Computed properties of InAg3O2 (R-3m)

InAg3O2 was modelled from Cu2O (Pn-3m) by replacing 75% of the Cu by Ag in an ordered pattern, then replacing Cu by In.

How was it computed?
Structure relaxed by PBE in our DFT code. Relaxed separately: the machine-learned potential MACE-MPA-0 and r2SCAN+D3(BJ)-ATM (our DFT code).

Computing times, on virtual CPUs of a shared Intel Xeon (Granite Rapids) server
Method | k-points | One run
PBE (our DFT code) | 8×8×8 | 61 s on 1 CPU
PBEsol (Quantum ESPRESSO) | 8×8×8 | not given
r2SCAN+D3(BJ)-ATM (our DFT code) | 8×8×8 | 85 s on 1 CPU
MACE-MPA-0 | n/a | under 1 s on 1 CPU
One run is the wall time to compute the 6-atom cell from scratch, at fixed geometry with those k-points, plus any analysis of its bands, orbitals and charges, which differs between methods.

The cell's proportions changed by 45% as it relaxed. A machine-learned potential finds that this structure, once disturbed, distorts and gains at least 17 meV per atom. The density of states is a broadened average over interpolated bands, and can be 20% or more from the value at the Fermi level itself.

What does the calculation predict?
Formation energy (eV/atom): PBE gives −0.204, MACE-MPA-0 gives −0.286, r2SCAN+D3(BJ)-ATM gives −0.226
Volume per atom (Å³): PBE gives 20.06, MACE-MPA-0 gives 19.62, r2SCAN+D3(BJ)-ATM gives 18.63
Bulk modulus (GPa): PBE gives 42
Density of states at E_F (states/eV per atom): PBE gives 0.08, r2SCAN+D3(BJ)-ATM gives 0.12
Shear modulus (GPa): PBE gives 5
Highest phonon at Γ (cm⁻¹): PBE gives 463, MACE-MPA-0 gives 424, r2SCAN+D3(BJ)-ATM gives 465

It has no band gap in PBE.

What is known of its stability?
At 0 K, PBE finds no imaginary vibration at the zone centre, though MACE-MPA-0 finds it unstable, with imaginary vibration in a supercell of 48 atoms (down to 32i cm⁻¹).

Where are the atoms?
The crystal is trigonal (R-3m). Its primitive cell in fractional coordinates:
a, b, c = 4.992, 4.992, 4.992 Å; α, β, γ = 81.11°, 81.11°, 81.11°
O 0.5111 0.5111 0.5111
O 0.9889 0.9889 0.9889
Ag 0.25 0.25 0.75
Ag 0.75 0.25 0.25
Ag 0.25 0.75 0.25
In 0.75 0.75 0.75